Relaxed structures: NbFeCo3Cu3

A uniaxial stress strained NbFeCo3Cu3 along [001]. Positive strain is tensile. The atoms and the rest of the lattice relaxed, so that the only stress is the imposed one.

NbFeCo3Cu3 (P-4m2), -1.2% uniaxial strain along [001], spin-polarized, relaxed in PBEsol (VASP):
{"group": "P-4m2", "cell": {"a": 3.594, "c": 7.117}, "sites": [["Co", "1c", 0.5, 0.5, 0.5], ["Co", "2g", 0, 0.5, 0.7584], ["Cu", "1b", 0.5, 0.5, 0], ["Cu", "2g", 0, 0.5, 0.2381], ["Fe", "1a", 0, 0, 0], ["Nb", "1d", 0, 0, 0.5]]}

NbFeCo3Cu3 (P-4m2), -2.4% uniaxial strain along [001], spin-polarized, relaxed in PBEsol (VASP):
{"group": "P-4m2", "cell": {"a": 3.611, "c": 7.031}, "sites": [["Co", "1c", 0.5, 0.5, 0.5], ["Co", "2g", 0, 0.5, 0.7586], ["Cu", "1b", 0.5, 0.5, 0], ["Cu", "2g", 0, 0.5, 0.2377], ["Fe", "1a", 0, 0, 0], ["Nb", "1d", 0, 0, 0.5]]}

NbFeCo3Cu3 (P-4m2), -3.6% uniaxial strain along [001], spin-polarized, relaxed in PBEsol (VASP):
{"group": "P-4m2", "cell": {"a": 3.63, "c": 6.944}, "sites": [["Co", "1c", 0.5, 0.5, 0.5], ["Co", "2g", 0, 0.5, 0.7589], ["Cu", "1b", 0.5, 0.5, 0], ["Cu", "2g", 0, 0.5, 0.2374], ["Fe", "1a", 0, 0, 0], ["Nb", "1d", 0, 0, 0.5]]}

NbFeCo3Cu3 (P-4m2), -3.6% uniaxial strain along [001], other dimensions held, spin-polarized, relaxed in PBEsol (VASP):
{"group": "P-4m2", "cell": {"a": 3.578, "c": 6.944}, "sites": [["Co", "1c", 0.5, 0.5, 0.5], ["Co", "2g", 0, 0.5, 0.7593], ["Cu", "1b", 0.5, 0.5, 0], ["Cu", "2g", 0, 0.5, 0.2374], ["Fe", "1a", 0, 0, 0], ["Nb", "1d", 0, 0, 0.5]]}
